Relaxed structures: TaNb2W4Al

One point defect at a time was put into TaNb2W4Al: W-on-Al antisite; Ta-on-W antisite. The perfect cell has 32 atoms. Its lattice was held, and the atoms relaxed.

TaNb2W4Al (P4/mmm), relaxed in PBE (VASP):
{"group": "P4/mmm", "cell": {"a": 4.582, "c": 6.394}, "sites": [["Al", "1a", 0, 0, 0], ["Nb", "1b", 0, 0, 0.5], ["Nb", "1c", 0.5, 0.5, 0], ["Ta", "1d", 0.5, 0.5, 0.5], ["W", "4i", 0, 0.5, 0.2552]]}

A neutral W-on-Al antisite in TaNb2W4Al (P4/mmm), 32-atom cell, relaxed in r2SCAN (VASP):
{"group": "I4/mmm", "cell": {"a": 9.144, "c": 12.708}, "sites": [["Al", "2b", 0, 0, 0.5], ["Al", "4c", 0, 0.5, 0], ["Nb", "4d", 0, 0.5, 0.25], ["Nb", "4e", 0, 0, 0.255], ["Nb", "8h", 0.2473, 0.2473, 0.5], ["Ta", "8f", 0.25, 0.25, 0.25], ["W", "2a", 0, 0, 0], ["W", "16n", 0, 0.2471, 0.1246], ["W", "16n", 0, 0.2502, 0.3731]]}

A neutral W-on-Al antisite in TaNb2W4Al (P4/mmm), 32-atom cell, relaxed in PBE (VASP):
{"group": "I4/mmm", "cell": {"a": 9.164, "c": 12.788}, "sites": [["Al", "2b", 0, 0, 0.5], ["Al", "4c", 0, 0.5, 0], ["Nb", "4d", 0, 0.5, 0.25], ["Nb", "4e", 0, 0, 0.2545], ["Nb", "8h", 0.2474, 0.2474, 0.5], ["Ta", "8f", 0.25, 0.25, 0.25], ["W", "2a", 0, 0, 0], ["W", "16n", 0, 0.2472, 0.1247], ["W", "16n", 0, 0.2503, 0.373]]}

A neutral Ta-on-W antisite in TaNb2W4Al (P4/mmm), 32-atom cell, relaxed in r2SCAN (VASP) (doubtful: the result may have an error that comes from the set-up or the analysis):
32
Lattice="4.5721 4.5721 6.3541 -4.5721 4.5721 -6.3541 -4.5721 -4.5721 6.3541" pbc="T T T"
W -4.569 2.291 -1.62
W -2.286 4.572 -1.631
Nb -2.286 2.283 0.004
Al -4.569 4.572 0.006
Al -0.003 4.572 0.006
Ta -6.858 0 1.589
W -2.286 0 1.63
W -4.581 2.276 1.625
W 0.009 2.276 1.625
W -2.286 4.572 1.625
W 0.009 6.868 1.625
Nb -4.559 0 3.191
Nb -0.014 0 3.191
Ta -2.286 2.295 3.174
Ta 2.286 2.304 3.188
Nb -4.568 4.572 3.179
Nb -0.004 4.572 3.179
Ta -2.286 6.849 3.174
Ta 2.286 6.84 3.188
W -4.575 -2.281 4.734
W -2.286 0 4.728
W -4.575 2.281 4.734
W 0.003 2.281 4.734
W 2.286 4.572 4.729
W -2.286 4.572 4.751
Nb -2.286 -2.247 6.339
Nb -2.286 2.247 6.339
Al 0.043 4.572 6.331
Al 4.529 4.572 6.331
Nb 2.286 2.289 6.358
W -2.286 0 7.984
W -0.009 2.296 7.979

A neutral Ta-on-W antisite in TaNb2W4Al (P4/mmm), 32-atom cell, relaxed in PBE (VASP) (doubtful: the result may have an error that comes from the set-up or the analysis):
32
Lattice="4.5819 4.5819 6.3941 -4.5819 4.5819 -6.3941 -4.5819 -4.5819 6.3941" pbc="T T T"
W -4.579 2.294 -1.63
W -2.291 4.582 -1.642
Nb -2.291 2.288 0.004
Al -4.58 4.582 0.004
Al -0.002 4.582 0.004
Ta -6.873 0 1.6
W -2.291 0 1.64
W -4.589 2.284 1.635
W 0.007 2.284 1.635
W -2.291 4.582 1.634
W 0.007 6.88 1.635
Nb -4.569 0 3.211
Nb -0.013 0 3.211
Ta -2.291 2.299 3.195
Ta 2.291 2.307 3.208
Nb -4.577 4.582 3.2
Nb -0.005 4.582 3.2
Ta -2.291 6.864 3.195
Ta 2.291 6.857 3.208
W -4.584 -2.288 4.764
W -2.291 0 4.756
W -4.584 2.288 4.764
W 0.003 2.288 4.764
W -2.291 4.582 4.782
W 2.291 4.582 4.759
Nb -2.291 -2.251 6.379
Nb -2.291 2.251 6.379
Nb 2.291 2.294 6.398
Al 0.043 4.582 6.372
Al 4.539 4.582 6.372
W -2.291 0 8.035
W -0.007 2.298 8.029
